Trigonal Ga7PAs6 from first principles

Ga7PAs6 was built from In7PAs6 (R3; itself made from InAs by substitution) by replacing In by Ga.

r2SCAN: meta-GGA DFT (our DFT code), gave the structure
PBE0: hybrid DFT (VASP), at the r2SCAN geometry
PBEsol: plane-wave DFT (our DFT code), relaxed for itself

Computing times, on virtual CPUs of a shared Intel Xeon (Granite Rapids) server
Method | k-points | One run
r2SCAN (our DFT code) | 4×4×4 | 1.9 min on 2 CPUs
r2SCAN (VASP) | 4×4×4 | not given
PBEsol (our DFT code) | 4×4×4 | 2.1 min on 1 CPU
r2SCAN+D3(BJ) (our DFT code) | 4×4×4 | 63 s on 1 CPU
PBE0 (VASP) | 2×2×2 | not given
One run is the wall time to compute the 14-atom cell from scratch, at fixed geometry with those k-points, plus any analysis of its bands, orbitals and charges, which differs between methods.

The formation energy's elemental references include orthorhombic P.

The crystal is trigonal (R3). Its primitive cell in POSCAR format:
Ga7PAs6
1.0
1.1503 -4.3034 5.2706
-6.9009 -0.0003 0
1.1503 -4.3034 -5.2706
P As Ga
1 6 7
Direct
0.0001 0.0001 0.0001
0.2831 0.1416 0.5699
0.5699 0.2831 0.1416
0.8585 0.4298 0.7169
0.1416 0.5699 0.2831
0.4298 0.7169 0.8585
0.7169 0.8585 0.4298
0.2434 0.2434 0.2434
0.5343 0.393 0.8204
0.8204 0.5343 0.393
0.1058 0.6876 0.9656
0.393 0.8204 0.5343
0.6876 0.9656 0.1058
0.9656 0.1058 0.6876

Method | Band gap (eV) | Formation energy (eV/atom) | Volume per atom (Å³) | Bulk modulus (GPa)
r2SCAN | 1.15 | −0.467 | 22.36 | n/a
PBE0 | 2.28 | n/a | n/a | n/a
PBEsol | 0.61 | −0.328 | 22.26 | 72

In r2SCAN the gap is direct; the valence edge is mainly As p; the conduction edge is mainly Ga s and As s.

The measured band gap is 1.6 eV at 295 K (Cetin et al., 2009; on samples of about this composition whose sites are disordered), while PBE0 gives 2.28 eV.

At 0 K, PBEsol finds no imaginary vibration at the zone centre.